Relaxed structures: CoNi7

In CoNi7, every Ni atom was replaced by Al, Fe or Ru. Each began in the structure of CoNi7, and the atoms and the lattice relaxed within its symmetry.

CoNi7 (Fm-3m), spin-polarized, relaxed in r2SCAN:
{"group": "Fm-3m", "cell": {"a": 6.969}, "sites": [["Co", "4a", 0, 0, 0], ["Ni", "4b", 0, 0, 0.5], ["Ni", "24d", 0, 0.25, 0.25]]}

CoNi7 (Fm-3m), spin-polarized, relaxed in r2SCAN+rVV10:
{"group": "Fm-3m", "cell": {"a": 6.944}, "sites": [["Co", "4a", 0, 0, 0], ["Ni", "4b", 0, 0, 0.5], ["Ni", "24d", 0, 0.25, 0.25]]}

CoAl7 (Fm-3m), relaxed in r2SCAN:
{"group": "Fm-3m", "cell": {"a": 7.767}, "sites": [["Al", "4b", 0, 0, 0.5], ["Al", "24d", 0, 0.25, 0.25], ["Co", "4a", 0, 0, 0]]}

CoAl7 (Fm-3m), relaxed in r2SCAN+rVV10:
{"group": "Fm-3m", "cell": {"a": 7.757}, "sites": [["Al", "4b", 0, 0, 0.5], ["Al", "24d", 0, 0.25, 0.25], ["Co", "4a", 0, 0, 0]]}

CoFe7 (Fm-3m), spin-polarized, relaxed in r2SCAN:
{"group": "Fm-3m", "cell": {"a": 7.255}, "sites": [["Co", "4a", 0, 0, 0], ["Fe", "4b", 0, 0, 0.5], ["Fe", "24d", 0, 0.25, 0.25]]}

CoFe7 (Fm-3m), spin-polarized, relaxed in r2SCAN+rVV10:
{"group": "Fm-3m", "cell": {"a": 7.23}, "sites": [["Co", "4a", 0, 0, 0], ["Fe", "4b", 0, 0, 0.5], ["Fe", "24d", 0, 0.25, 0.25]]}

CoRu7 (Fm-3m), relaxed in r2SCAN+rVV10:
{"group": "Fm-3m", "cell": {"a": 7.477}, "sites": [["Co", "4a", 0, 0, 0], ["Ru", "4b", 0, 0, 0.5], ["Ru", "24d", 0, 0.25, 0.25]]}

CoRu7 (Fm-3m), held on the lattice of CoNi7, spin-polarized, relaxed in r2SCAN:
{"group": "Fm-3m", "cell": {"a": 6.969}, "sites": [["Co", "4a", 0, 0, 0], ["Ru", "4b", 0, 0, 0.5], ["Ru", "24d", 0, 0.25, 0.25]]}

CoRu7 (Fm-3m), held on the lattice of CoNi7, spin-polarized, relaxed in PBEsol:
{"group": "Fm-3m", "cell": {"a": 6.928}, "sites": [["Co", "4a", 0, 0, 0], ["Ru", "4b", 0, 0, 0.5], ["Ru", "24d", 0, 0.25, 0.25]]}

CoRu7 (Fm-3m), held on the lattice of CoNi7, spin-polarized, relaxed in r2SCAN+rVV10:
{"group": "Fm-3m", "cell": {"a": 6.944}, "sites": [["Co", "4a", 0, 0, 0], ["Ru", "4b", 0, 0, 0.5], ["Ru", "24d", 0, 0.25, 0.25]]}
